Relaxed structures: Al

The amount of Ru in Al was varied, by putting it in place of one Al atom in cells of 64, 32 and 16 atoms. In each cell the atoms and the lattice relaxed.

Al (I4/mmm), relaxed in LDA (ABINIT):
{"group": "I4/mmm", "cell": {"a": 2.801, "c": 4.013}, "sites": [["Al", "2a", 0, 0, 0]]}

Ru substituting for Al in Al (I4/mmm), 1.56% Ru, relaxed in r2SCAN (our DFT code):
{"group": "Fmmm", "cell": {"a": 11.249, "b": 15.957, "c": 22.538}, "sites": [["Al", "4b", 0, 0, 0.5], ["Al", "8c", 0, 0.25, 0.25], ["Al", "8d", 0.25, 0, 0.25], ["Al", "8e", 0.25, 0.25, 0], ["Al", "8f", 0.25, 0.25, 0.25], ["Al", "8g", 0.2436, 0, 0], ["Al", "8h", 0, 0.2465, 0.5], ["Al", "8i", 0, 0, 0.1214], ["Al", "8i", 0, 0, 0.2495], ["Al", "8i", 0, 0, 0.3748], ["Al", "16j", 0.25, 0.25, 0.1245], ["Al", "16m", 0, 0.2489, 0.1233], ["Al", "16n", 0.2484, 0, 0.3741], ["Al", "32p", 0.1218, 0.1224, 0.0605], ["Al", "32p", 0.1245, 0.1258, 0.3124], ["Al", "32p", 0.1245, 0.1245, 0.186], ["Al", "32p", 0.1274, 0.1238, 0.4377], ["Ru", "4a", 0, 0, 0]]}

Ru substituting for Al in Al (I4/mmm), 1.56% Ru, relaxed in PBEsol (our DFT code):
{"group": "Fmmm", "cell": {"a": 11.304, "b": 16.044, "c": 22.614}, "sites": [["Al", "4b", 0, 0, 0.5], ["Al", "8c", 0, 0.25, 0.25], ["Al", "8d", 0.25, 0, 0.25], ["Al", "8e", 0.25, 0.25, 0], ["Al", "8f", 0.25, 0.25, 0.25], ["Al", "8g", 0.2429, 0, 0], ["Al", "8h", 0, 0.2463, 0.5], ["Al", "8i", 0, 0, 0.1212], ["Al", "8i", 0, 0, 0.2494], ["Al", "8i", 0, 0, 0.3747], ["Al", "16j", 0.25, 0.25, 0.1245], ["Al", "16m", 0, 0.2487, 0.1233], ["Al", "16n", 0.2483, 0, 0.374], ["Al", "32p", 0.1214, 0.122, 0.0604], ["Al", "32p", 0.1244, 0.1258, 0.3124], ["Al", "32p", 0.1244, 0.1244, 0.1859], ["Al", "32p", 0.1277, 0.1237, 0.4377], ["Ru", "4a", 0, 0, 0]]}

Ru substituting for Al in Al (I4/mmm), 1.56% Ru, relaxed in r2SCAN+SOC (our DFT code):
{"group": "Fmmm", "cell": {"a": 11.249, "b": 15.957, "c": 22.538}, "sites": [["Al", "4b", 0, 0, 0.5], ["Al", "8c", 0, 0.25, 0.25], ["Al", "8d", 0.25, 0, 0.25], ["Al", "8e", 0.25, 0.25, 0], ["Al", "8f", 0.25, 0.25, 0.25], ["Al", "8g", 0.2436, 0, 0], ["Al", "8h", 0, 0.2465, 0.5], ["Al", "8i", 0, 0, 0.1214], ["Al", "8i", 0, 0, 0.2495], ["Al", "8i", 0, 0, 0.3748], ["Al", "16j", 0.25, 0.25, 0.1245], ["Al", "16m", 0, 0.2489, 0.1234], ["Al", "16n", 0.2484, 0, 0.3741], ["Al", "32p", 0.1218, 0.1224, 0.0605], ["Al", "32p", 0.1245, 0.1258, 0.3124], ["Al", "32p", 0.1246, 0.1245, 0.186], ["Al", "32p", 0.1274, 0.1238, 0.4377], ["Ru", "4a", 0, 0, 0]]}

Ru substituting for Al in Al (I4/mmm), 1.56% Ru, relaxed in HSE06 (our DFT code):
{"group": "Fmmm", "cell": {"a": 11.32, "b": 16.09, "c": 22.642}, "sites": [["Al", "4b", 0, 0, 0.5], ["Al", "8c", 0, 0.25, 0.25], ["Al", "8d", 0.25, 0, 0.25], ["Al", "8e", 0.25, 0.25, 0], ["Al", "8f", 0.25, 0.25, 0.25], ["Al", "8g", 0.2424, 0, 0], ["Al", "8h", 0, 0.2461, 0.5], ["Al", "8i", 0, 0, 0.1208], ["Al", "8i", 0, 0, 0.2494], ["Al", "8i", 0, 0, 0.3747], ["Al", "16j", 0.25, 0.25, 0.1245], ["Al", "16m", 0, 0.2485, 0.1231], ["Al", "16n", 0.2482, 0, 0.3739], ["Al", "32p", 0.1212, 0.1218, 0.0602], ["Al", "32p", 0.1243, 0.1259, 0.3123], ["Al", "32p", 0.1244, 0.1243, 0.1857], ["Al", "32p", 0.128, 0.1238, 0.4377], ["Ru", "4a", 0, 0, 0]]}

Ru substituting for Al in Al (I4/mmm), 1.56% Ru, relaxed in HISS (our DFT code):
{"group": "Fmmm", "cell": {"a": 11.274, "b": 16.018, "c": 22.569}, "sites": [["Al", "4b", 0, 0, 0.5], ["Al", "8c", 0, 0.25, 0.25], ["Al", "8d", 0.25, 0, 0.25], ["Al", "8e", 0.25, 0.25, 0], ["Al", "8f", 0.25, 0.25, 0.25], ["Al", "8g", 0.2424, 0, 0], ["Al", "8h", 0, 0.2461, 0.5], ["Al", "8i", 0, 0, 0.1207], ["Al", "8i", 0, 0, 0.2495], ["Al", "8i", 0, 0, 0.3748], ["Al", "16j", 0.25, 0.25, 0.1245], ["Al", "16m", 0, 0.2485, 0.1231], ["Al", "16n", 0.2482, 0, 0.3739], ["Al", "32p", 0.1212, 0.1218, 0.0602], ["Al", "32p", 0.1244, 0.1259, 0.3124], ["Al", "32p", 0.1244, 0.1243, 0.1857], ["Al", "32p", 0.1279, 0.1238, 0.4377], ["Ru", "4a", 0, 0, 0]]}

Ru substituting for Al in Al (I4/mmm), 3.12% Ru, relaxed in r2SCAN (our DFT code):
{"group": "I4/mmm", "cell": {"a": 11.253, "c": 7.927}, "sites": [["Al", "2b", 0, 0, 0.5], ["Al", "4c", 0, 0.5, 0], ["Al", "8h", 0.2472, 0.2472, 0.5], ["Al", "8i", 0, 0.2463, 0], ["Al", "8j", 0, 0.246, 0.5], ["Al", "16k", 0.1263, 0.3737, 0.25], ["Al", "16m", 0.1225, 0.1225, 0.2423], ["Ru", "2a", 0, 0, 0]]}

Ru substituting for Al in Al (I4/mmm), 3.12% Ru, relaxed in PBEsol (our DFT code):
{"group": "I4/mmm", "cell": {"a": 11.287, "c": 7.968}, "sites": [["Al", "2b", 0, 0, 0.5], ["Al", "4c", 0, 0.5, 0], ["Al", "8h", 0.2469, 0.2469, 0.5], ["Al", "8i", 0, 0.2459, 0], ["Al", "8j", 0, 0.2458, 0.5], ["Al", "16k", 0.1263, 0.3737, 0.25], ["Al", "16m", 0.1223, 0.1223, 0.2416], ["Ru", "2a", 0, 0, 0]]}

Ru substituting for Al in Al (I4/mmm), 3.12% Ru, relaxed in r2SCAN+SOC (our DFT code):
{"group": "I4/mmm", "cell": {"a": 11.252, "c": 7.927}, "sites": [["Al", "2b", 0, 0, 0.5], ["Al", "4c", 0, 0.5, 0], ["Al", "8h", 0.2472, 0.2472, 0.5], ["Al", "8i", 0, 0.2463, 0], ["Al", "8j", 0, 0.246, 0.5], ["Al", "16k", 0.1263, 0.3737, 0.25], ["Al", "16m", 0.1225, 0.1225, 0.2423], ["Ru", "2a", 0, 0, 0]]}

Ru substituting for Al in Al (I4/mmm), 3.12% Ru, relaxed in HSE06 (our DFT code):
{"group": "I4/mmm", "cell": {"a": 11.315, "c": 7.969}, "sites": [["Al", "2b", 0, 0, 0.5], ["Al", "4c", 0, 0.5, 0], ["Al", "8h", 0.2469, 0.2469, 0.5], ["Al", "8i", 0, 0.2457, 0], ["Al", "8j", 0, 0.2452, 0.5], ["Al", "16k", 0.1264, 0.3736, 0.25], ["Al", "16m", 0.122, 0.122, 0.241], ["Ru", "2a", 0, 0, 0]]}

Ru substituting for Al in Al (I4/mmm), 3.12% Ru, relaxed in HISS (our DFT code):
{"group": "I4/mmm", "cell": {"a": 11.273, "c": 7.938}, "sites": [["Al", "2b", 0, 0, 0.5], ["Al", "4c", 0, 0.5, 0], ["Al", "8h", 0.247, 0.247, 0.5], ["Al", "8i", 0, 0.2457, 0], ["Al", "8j", 0, 0.2453, 0.5], ["Al", "16k", 0.1264, 0.3736, 0.25], ["Al", "16m", 0.122, 0.122, 0.241], ["Ru", "2a", 0, 0, 0]]}

Ru substituting for Al in Al (I4/mmm), 6.25% Ru, relaxed in r2SCAN (our DFT code):
{"group": "Im-3m", "cell": {"a": 7.906}, "sites": [["Al", "6b", 0, 0, 0.5], ["Al", "24h", 0, 0.2467, 0.2467], ["Ru", "2a", 0, 0, 0]]}

Ru substituting for Al in Al (I4/mmm), 6.25% Ru, relaxed in PBEsol (our DFT code):
{"group": "Im-3m", "cell": {"a": 7.933}, "sites": [["Al", "6b", 0, 0, 0.5], ["Al", "24h", 0, 0.2463, 0.2463], ["Ru", "2a", 0, 0, 0]]}

Ru substituting for Al in Al (I4/mmm), 6.25% Ru, relaxed in LDA (ABINIT):
{"group": "Im-3m", "cell": {"a": 7.859}, "sites": [["Al", "6b", 0, 0, 0.5], ["Al", "24h", 0, 0.2464, 0.2464], ["Ru", "2a", 0, 0, 0]]}

Ru substituting for Al in Al (I4/mmm), 6.25% Ru, relaxed in r2SCAN+SOC (our DFT code):
{"group": "Im-3m", "cell": {"a": 7.906}, "sites": [["Al", "6b", 0, 0, 0.5], ["Al", "24h", 0, 0.2467, 0.2467], ["Ru", "2a", 0, 0, 0]]}

Ru substituting for Al in Al (I4/mmm), 6.25% Ru, relaxed in HSE06 (our DFT code):
{"group": "Im-3m", "cell": {"a": 7.94}, "sites": [["Al", "6b", 0, 0, 0.5], ["Al", "24h", 0, 0.2462, 0.2462], ["Ru", "2a", 0, 0, 0]]}

Ru substituting for Al in Al (I4/mmm), 6.25% Ru, relaxed in HISS (our DFT code):
{"group": "Im-3m", "cell": {"a": 7.909}, "sites": [["Al", "6b", 0, 0, 0.5], ["Al", "24h", 0, 0.2462, 0.2462], ["Ru", "2a", 0, 0, 0]]}
